Relaxed structures: CsH2PO4

The amount of Sn in CsH2PO4 was varied, by putting it in place of one P atom in cells of 64 and 32 atoms. In each cell the atoms and the lattice relaxed.

CsH2PO4 (P21), relaxed in r2SCAN (our DFT code):
{"group": "P2_1", "cell": {"a": 4.92, "b": 6.31, "c": 7.915, "beta": 107.12}, "sites": [["Cs", "2a", 0.2595, 0.218, 0.7352], ["H", "2a", 0.042, 0.9841, 0.0284], ["H", "2a", 0.3239, 0.7246, 0.6458], ["O", "2a", 0.0251, 0.724, 0.6757], ["O", "2a", 0.2075, 0.4214, 0.1212], ["O", "2a", 0.2179, 0.0188, 0.1325], ["O", "2a", 0.4987, 0.2217, 0.3919], ["P", "2a", 0.209, 0.2308, 0.2379]]}

CsH2PO4 (P21), relaxed in PBEsol (our DFT code):
{"group": "P2_1", "cell": {"a": 4.889, "b": 6.278, "c": 7.847, "beta": 105.04}, "sites": [["Cs", "2a", 0.2761, 0.2192, 0.7331], ["H", "2a", 0.0286, 0.9801, 0.0195], ["H", "2a", 0.3246, 0.7249, 0.6519], ["O", "2a", 0.0343, 0.7241, 0.671], ["O", "2a", 0.1986, 0.4246, 0.1184], ["O", "2a", 0.2084, 0.0176, 0.1279], ["O", "2a", 0.4873, 0.2238, 0.3855], ["P", "2a", 0.2006, 0.229, 0.2355]]}

CsH2PO4 (P21), relaxed in r2SCAN+rVV10 (our DFT code):
{"group": "P2_1", "cell": {"a": 4.888, "b": 6.216, "c": 7.793, "beta": 107.82}, "sites": [["Cs", "2a", 0.4885, 0.7812, 0.7377], ["H", "2a", 0.0149, 0.5171, 0.973], ["H", "2a", 0.3284, 0.2756, 0.6376], ["O", "2a", 0.0918, 0.4832, 0.8665], ["O", "2a", 0.0922, 0.0752, 0.8763], ["O", "2a", 0.1127, 0.2786, 0.5987], ["O", "2a", 0.3434, 0.7763, 0.3247], ["P", "2a", 0.0226, 0.7693, 0.2416]]}

CsH2PO4 (P21), relaxed in PBE (CP2K):
{"group": "P2_1", "cell": {"a": 4.993, "b": 6.519, "c": 8.091, "beta": 105.25}, "sites": [["Cs", "2a", 0.2788, 0.2176, 0.7304], ["H", "2a", 0.0395, 0.9835, 0.0288], ["H", "2a", 0.3419, 0.7259, 0.6586], ["O", "2a", 0.0356, 0.7256, 0.678], ["O", "2a", 0.1973, 0.4155, 0.1149], ["O", "2a", 0.2095, 0.0204, 0.1311], ["O", "2a", 0.4798, 0.2242, 0.38], ["P", "2a", 0.195, 0.2307, 0.2316]]}

CsH2PO4 (P21), relaxed in BLYP (SIESTA):
{"group": "P2_1", "cell": {"a": 5.006, "b": 6.508, "c": 8.081, "beta": 105.26}, "sites": [["Cs", "2a", 0.2795, 0.2176, 0.7334], ["H", "2a", 0.0343, 0.9837, 0.0274], ["H", "2a", 0.3424, 0.7252, 0.6539], ["O", "2a", 0.0419, 0.7275, 0.6766], ["O", "2a", 0.2001, 0.4188, 0.1166], ["O", "2a", 0.2063, 0.0181, 0.1314], ["O", "2a", 0.4787, 0.2217, 0.3854], ["P", "2a", 0.193, 0.2309, 0.2337]]}

Sn substituting for P in CsH2PO4 (P21), 25% Sn, spin-polarized, relaxed in r2SCAN (our DFT code):
32
Lattice="5.0726 -6.6031 0.0213 4.9159 6.4915 -0.0053 -2.8985 0.0157 7.7596" pbc="T T T"
H 9.707 0.094 0.087
H 4.652 0.013 0.274
H 4.969 3.194 0.349
O 4.413 -2.813 0.709
O 8.958 -0.228 0.673
O 4.007 -0.304 0.963
O 4.497 3.25 1.224
P 4.446 -1.657 1.71
Cs 1.878 1.926 2.032
Sn 4.428 5.052 1.975
Cs 7.028 1.663 2.067
O 5.841 -1.448 2.271
O 3.413 -1.879 2.799
H 1.954 -1.29 2.845
H 7.266 -1.579 3.022
O 1.06 -0.864 3.002
O 3.096 4.98 3.395
O 3.87 -4.846 4.722
O 3.772 1.669 4.764
H 4.728 1.697 5.043
H -0.257 1.8 5.003
O 6.35 1.607 5.169
O 1.354 1.933 5.192
Cs 5.184 -1.413 5.469
P 2.767 -4.808 5.866
Cs 0.095 -1.404 5.894
P 2.677 1.769 5.918
O 3.006 -3.368 6.5
O 2.722 0.494 6.759
O 2.991 2.987 6.787
O -2.019 0.726 6.872
H 2.414 -3.149 7.295

Sn substituting for P in CsH2PO4 (P21), 25% Sn, spin-polarized, relaxed in PBEsol (our DFT code):
32
Lattice="4.9932 -6.6974 -0.0158 4.8568 6.5981 0.0416 -2.8502 0.0616 7.6976" pbc="T T T"
H 9.627 0.096 0.054
H 4.715 0.007 0.223
H 4.992 3.241 0.444
O 8.843 -0.351 0.546
O 4.145 -2.848 0.575
O 4.08 -0.313 0.972
O 4.579 3.301 1.376
P 4.366 -1.744 1.631
Sn 4.419 5.151 2.001
Cs 7.04 1.643 2.066
Cs 2.004 1.934 2.086
O 5.799 -1.795 2.151
O 3.349 -1.902 2.759
H 1.975 -1.26 2.839
H 7.138 -1.591 2.94
O 1.079 -0.783 2.99
O 3.045 5.209 3.394
O 3.826 -4.836 4.692
O 3.755 1.805 4.786
H -0.197 1.93 5.024
O 6.248 1.475 5.123
H 4.749 1.744 5.051
O 1.325 2.046 5.189
Cs 4.963 -1.397 5.418
P 2.689 -4.812 5.804
Cs -0.051 -1.244 5.847
P 2.653 1.875 5.93
O 2.726 -3.308 6.316
O 2.705 0.574 6.749
O 2.932 3.103 6.816
O 3.056 -5.76 6.939
H 2.135 -3.11 7.167
